Relaxed structures: Ga4TeSe3

One point defect at a time was put into Ga4TeSe3: Ga vacancy (site 3 of 4); Se vacancy (site 1 of 3); Te vacancy. The perfect cell has 32 atoms. Its lattice was held, and the atoms relaxed.

Ga4TeSe3 (Pmn21), relaxed in rVV10:
{"group": "Pmn2_1", "cell": {"a": 3.932, "b": 16.402, "c": 6.788}, "sites": [["Ga", "2a", 0, 0.0756, 0.6668], ["Ga", "2a", 0, 0.4254, 0.3387], ["Ga", "2a", 0, 0.5758, 0.3283], ["Ga", "2a", 0, 0.9246, 0.6663], ["Se", "2a", 0, 0.1448, 0.3335], ["Se", "2a", 0, 0.3548, 0.6655], ["Se", "2a", 0, 0.8545, 0.3324], ["Te", "2a", 0, 0.6592, 0.6685]]}

A neutral Ga vacancy (site 3 of 4) in Ga4TeSe3 (Pmn21), 32-atom cell, relaxed in rVV10:
31
Lattice="-3.9324 0 -6.788 3.9324 0 -6.788 0 -16.4015 0" pbc="T T T"
Se 0.006 -10.567 -11.361
Te 0 -5.562 -11.386
Ga -0.011 -1.212 -11.426
Ga 0.085 -15.163 -11.039
Se 0.008 -2.401 -9.308
Ga -0.005 -9.426 -9.134
Ga -0.005 -6.938 -9.08
Se 0.115 -14.294 -8.644
Ga -1.966 -1.512 -8.188
Te -1.966 -10.841 -7.986
Te 1.966 -10.82 -7.982
Se -1.966 -5.795 -7.979
Se 1.966 -5.812 -7.976
Ga -1.966 -15.424 -7.683
Ga 1.966 -15.382 -7.282
Se 1.966 -1.389 -6.394
Ga 1.966 -6.957 -5.755
Ga -1.966 -6.949 -5.764
Se -1.966 -2.359 -5.784
Ga -1.966 -9.432 -5.69
Ga 1.966 -9.442 -5.676
Se -1.966 -14.015 -5.5
Se 1.966 -13.939 -5.204
Se -0.006 -10.567 -4.573
Te 0 -5.562 -4.598
Ga 0.011 -1.212 -4.638
Ga -0.085 -15.163 -4.251
Se -0.008 -2.401 -2.52
Ga 0.005 -9.426 -2.346
Ga 0.005 -6.938 -2.292
Se -0.115 -14.294 -1.856

A neutral Ga vacancy (site 3 of 4) in Ga4TeSe3 (Pmn21), 32-atom cell, relaxed in r2SCAN+D3(BJ):
31
Lattice="-3.8411 0 -6.6281 3.8411 0 -6.6281 0 -16.4717 0" pbc="T T T"
Se 0.005 -10.54 -11.112
Te 0 -5.634 -11.134
Ga -0.004 -1.199 -11.143
Ga 0.083 -15.272 -10.757
Se -0.008 -2.373 -9.089
Ga -0.004 -9.423 -8.938
Ga -0.005 -6.988 -8.881
Se 0.119 -14.429 -8.419
Ga -1.921 -1.473 -7.986
Te -1.921 -10.811 -7.813
Te 1.921 -10.793 -7.81
Se -1.921 -5.871 -7.809
Se 1.921 -5.889 -7.806
Ga -1.921 -15.51 -7.482
Ga 1.921 -15.487 -7.077
Se 1.921 -1.354 -6.21
Ga -1.921 -9.43 -5.57
Ga 1.921 -9.437 -5.558
Ga -1.921 -6.998 -5.645
Ga 1.921 -7.005 -5.636
Se -1.921 -2.309 -5.642
Se -1.921 -14.15 -5.349
Se 1.921 -14.075 -5.049
Se -0.005 -10.54 -4.484
Te 0 -5.634 -4.506
Ga 0.004 -1.199 -4.515
Ga -0.083 -15.272 -4.129
Se 0.008 -2.373 -2.461
Ga 0.004 -9.423 -2.31
Ga 0.005 -6.988 -2.253
Se -0.119 -14.429 -1.79

A neutral Se vacancy (site 1 of 3) in Ga4TeSe3 (Pmn21), 32-atom cell, relaxed in rVV10:
31
Lattice="-3.9324 0 -6.788 3.9324 0 -6.788 0 -16.4015 0" pbc="T T T"
Ga 0.049 -1.365 -11.383
Se 0.001 -10.603 -11.279
Te 0.001 -5.605 -11.297
Ga -0.27 -15.303 -11.113
Se 0.054 -13.928 -9.127
Ga -0.009 -9.458 -9.055
Se 0.016 -2.425 -9.115
Ga -0.006 -6.986 -8.994
Ga -1.966 -0.938 -8.212
Ga 1.966 -1.247 -8.051
Ga 1.966 -15.157 -8.015
Te -1.966 -10.853 -7.875
Te 1.966 -10.823 -7.887
Se -1.966 -5.838 -7.892
Se 1.966 -5.85 -7.895
Ga -1.966 -14.79 -7.505
Se -1.966 -2.298 -5.864
Se 1.966 -2.369 -5.765
Se 1.966 -14.013 -5.679
Ga -1.966 -6.986 -5.671
Ga 1.966 -6.986 -5.667
Ga -1.966 -9.452 -5.584
Ga 1.966 -9.451 -5.583
Ga -0.049 -1.365 -4.595
Se -0.001 -10.603 -4.491
Te -0.001 -5.605 -4.509
Ga 0.27 -15.303 -4.325
Se -0.054 -13.928 -2.339
Ga 0.009 -9.458 -2.267
Se -0.016 -2.425 -2.327
Ga 0.006 -6.986 -2.206

A neutral Te vacancy in Ga4TeSe3 (Pmn21), 32-atom cell, relaxed in rVV10:
31
Lattice="-3.9324 0 -6.788 3.9324 0 -6.788 0 -16.4015 0" pbc="T T T"
Se 0.019 -10.64 -11.364
Ga 0 -15.112 -11.3
Te 0.047 -5.619 -11.334
Ga -0.002 -1.196 -11.297
Se 0.018 -13.97 -9.035
Ga 0.467 -9.599 -9.022
Ga 0.054 -7.089 -9.045
Se -0.006 -2.353 -9.032
Te -1.966 -10.778 -8.062
Se -1.966 -5.956 -7.997
Ga -1.966 -15.099 -7.911
Ga 1.966 -15.134 -7.904
Se 1.966 -5.783 -7.949
Ga -1.966 -1.186 -7.912
Ga 1.966 -1.214 -7.908
Ga -1.966 -7.038 -5.755
Se 1.966 -13.966 -5.65
Ga -1.966 -9.504 -5.746
Ga 1.966 -6.852 -5.746
Se -1.966 -13.972 -5.637
Se -1.966 -2.334 -5.65
Se 1.966 -2.344 -5.639
Ga 1.966 -9.309 -5.265
Se -0.019 -10.64 -4.576
Ga 0 -15.112 -4.512
Te -0.047 -5.619 -4.546
Ga 0.002 -1.196 -4.509
Ga -0.054 -7.089 -2.258
Se -0.018 -13.97 -2.247
Ga -0.467 -9.599 -2.234
Se 0.006 -2.353 -2.244

A neutral Te vacancy in Ga4TeSe3 (Pmn21), 32-atom cell, relaxed in r2SCAN+D3(BJ):
31
Lattice="-3.8411 0 -6.6281 3.8411 0 -6.6281 0 -16.4717 0" pbc="T T T"
Se 0.03 -10.647 -11.105
Te 0.04 -5.689 -11.066
Ga 0 -15.202 -11.032
Ga -0.002 -1.166 -11.029
Se 0.013 -14.081 -8.822
Ga 0.478 -9.596 -8.848
Ga 0.056 -7.152 -8.848
Se -0.004 -2.293 -8.818
Te -1.921 -10.738 -7.885
Se -1.921 -6.064 -7.818
Ga -1.921 -15.188 -7.724
Ga 1.921 -15.216 -7.718
Se 1.921 -5.911 -7.747
Ga -1.921 -1.154 -7.724
Ga 1.921 -1.177 -7.72
Ga -1.921 -9.504 -5.612
Ga -1.921 -7.085 -5.607
Ga 1.921 -6.95 -5.581
Se -1.921 -14.085 -5.504
Se 1.921 -14.082 -5.513
Se -1.921 -2.275 -5.514
Se 1.921 -2.287 -5.506
Ga 1.921 -9.337 -5.07
Se -0.03 -10.647 -4.477
Ga 0 -15.202 -4.404
Te -0.04 -5.689 -4.438
Ga 0.002 -1.166 -4.401
Se -0.013 -14.081 -2.194
Ga -0.478 -9.596 -2.22
Ga -0.056 -7.152 -2.22
Se 0.004 -2.293 -2.189
